Computed properties of Pb5ZnS6 (P-3m1)

Pb5ZnS6 was built from Pb5CdS6 (P-3m1; itself made from PbS by substitution) by replacing Cd by Zn.

Structure relaxed by HSE06 in our DFT code. Relaxed separately: r2SCAN (our DFT code) and the machine-learned potential SevenNet-l3i5.

Computing times, on virtual CPUs of a shared AMD EPYC server
Method | k-points | One run
HSE06 (our DFT code) | 8×8×2 | 43 s on 6 CPUs
HSE06 (VASP) | 4×4×1 | not given
r2SCAN (our DFT code) | 8×8×2 | 42 s on 1 CPU
MGGAC (VASP) | 8×8×2 | not given
HSE12 (VASP) | 4×4×1 | not given
SevenNet-l3i5 | n/a | under 1 s on 1 CPU
One run is the wall time to compute the 12-atom cell from scratch, at fixed geometry with those k-points, plus any analysis of its bands, orbitals and charges, which differs between methods. Semilocal runs correct the energies, forces and stresses of HSE06 (VASP) for a coarse k-mesh, and a single run's time leaves them out.

A machine-learned potential finds that this structure, once disturbed, distorts and gains at least 47 meV per atom. Spin-orbit coupling is left out of the properties listed below, though the crystal holds Pb. The formation energy's elemental references include the S8 molecule.

The crystal is trigonal (P-3m1). Its primitive cell in extended XYZ format, in Å:
12
Lattice="4.1063 0 0 -2.0532 3.5562 0 0 0 20.2886" pbc="T T T"
S 0 2.371 19.009
S 0 0 15.45
S 2.053 1.185 11.913
S 0 2.371 8.376
S 0 0 4.838
S 2.053 1.185 1.28
Zn 0 0 0
Pb 2.053 1.185 17.214
Pb 0 2.371 13.682
Pb 0 0 10.144
Pb 2.053 1.185 6.606
Pb 0 2.371 3.075

Method | Band gap (eV) | Formation energy (eV/atom) | Volume per atom (Å³) | Harmonic-mean electron mass (m_e)
HSE06 | 0.66 | −0.540 | 24.69 | n/a
r2SCAN | 0.47 | −0.644 | 24.73 | 0.279
SevenNet-l3i5 | n/a | −0.498 | 25.15 | n/a

In HSE06 the gap is indirect; the conduction edge is mainly Pb p and S s. PBEsol in our DFT code disagrees on the band gap, giving 0.00 eV. All-electron LDA (VWN) in the program FLEUR disagrees on the band gap, giving 0.13 eV.

At 0 K, PBEsol in our DFT code finds almost no stiffness against one strain.